Computed properties of RbCdP (P-6m2)

This crystal was modelled from CsCdP (P-6m2) by replacing Cs by Rb.

The geometry is from HSE06 (VASP, 450 eV cutoff) under symmetry constraints. Values from r2SCAN (VASP) and the machine-learned potential PET-OMAD-S follow a separate relaxation.

Computing times, on virtual CPUs of a shared Intel Xeon server
Method | k-points | One run
HSE06 (VASP) | 5×5×4 | not given
r2SCAN (VASP) | 8×8×6 | not given
rSCAN (GPAW) | 8×8×6 | 61 s on 2 CPUs
M11 (VASP) | 5×5×3 | not given
PET-OMAD-S | n/a | under 1 s on 1 CPU
One run is the wall time to compute the 3-atom cell from scratch, at fixed geometry with those k-points, plus any analysis of its bands, orbitals and charges, which differs between methods. Semilocal runs correct the energies, forces and stresses of HSE06 (VASP) for a coarse k-mesh, and a single run's time leaves them out.

The formation energy's elemental references include orthorhombic P.

data_RbCdP
_symmetry_space_group_name_H-M 'P-6m2'
_symmetry_Int_Tables_number 187
_cell_length_a 4.414
_cell_length_b 4.414
_cell_length_c 5.447
_cell_angle_alpha 90
_cell_angle_beta 90
_cell_angle_gamma 120
loop_
_atom_site_label
_atom_site_fract_x
_atom_site_fract_y
_atom_site_fract_z
P1 0.6667 0.3333 0.5
Cd1 0.3333 0.6667 0.5
Rb1 0 0 0

Property | HSE06 | r2SCAN | PET-OMAD-S
Band gap (eV) | 0.82 | 0.52 | n/a
Formation energy (eV/atom) | −0.365 | −0.447 | −0.319
Volume per atom (Å³) | 30.63 | 30.28 | 29.53
Bulk modulus (GPa) | n/a | n/a | 30
Harmonic-mean electron mass (m_e) | n/a | 0.073 | n/a
Harmonic-mean hole mass (m_e) | n/a | 0.21 | n/a

In HSE06 the gap is indirect; the valence edge is mainly P p; the conduction edge is mainly P s and Cd s. M11 typically makes a semiconductor's gap 4.2 eV too wide. The hybrid M11 in the program VASP disagrees on the band gap, giving 4.70 eV. All-electron LDA (VWN) in the program FLEUR disagrees on the band gap, giving 0.00 eV.

At 0 K, PBEsol in the program Quantum ESPRESSO finds no imaginary vibration at the zone centre.